Crystal record: Fe5Co4Pd (P4/m)

The starting structure is that of CoFe (Pm-3m), with 1/5 of the Co replaced by Pd in one ordered arrangement.

How was it computed?
The geometry is from PBEsol (VASP, 450 eV cutoff) under symmetry constraints. Values from the machine-learned potential PET-OMat-S follow a separate relaxation.

Computing times, on virtual CPUs of a shared server
Method | k-points | One run
PBEsol (VASP) | 6×6×12 | 2.7 min on 6 CPUs
PET-OMat-S | n/a | under 1 s on 1 CPU
One run is the wall time to compute the 10-atom cell from scratch, at fixed geometry with those k-points, plus any analysis of its bands, orbitals and charges, which differs between methods.

The density of states is a broadened average over interpolated bands, and can be 20% or more from the value at the Fermi level itself. The spins were started parallel, and another order may lie lower.

What does the calculation predict?
Property | Method and value
Formation energy (eV/atom) | PBEsol gives 0.021, PET-OMat-S gives −0.015
Spin moment per atom (μB) | PBEsol gives 2.11
Volume per atom (Å³) | PBEsol gives 11.44, PET-OMat-S gives 12.00
Bulk modulus (GPa) | PET-OMat-S gives 172
Density of states at E_F (states/eV per atom) | PBEsol gives 0.95

It has no band gap in PBEsol, and the states at the Fermi level are mainly Fe d and Co d.

What is known of its stability?
At 0 K, PET-OMat-S finds no imaginary vibration in a supercell of 20 atoms. In PBEsol it is unstable against its elements.

Where are the atoms?
Tetragonal, P4/m (No. 83), with a = 6.373 Å, c = 2.816 Å
Fe 4j (0.100, 0.323, 0), 1c (1/2, 1/2, 0)
Co 4k (0.388, 0.208, 1/2)
Pd 1b (0, 0, 1/2)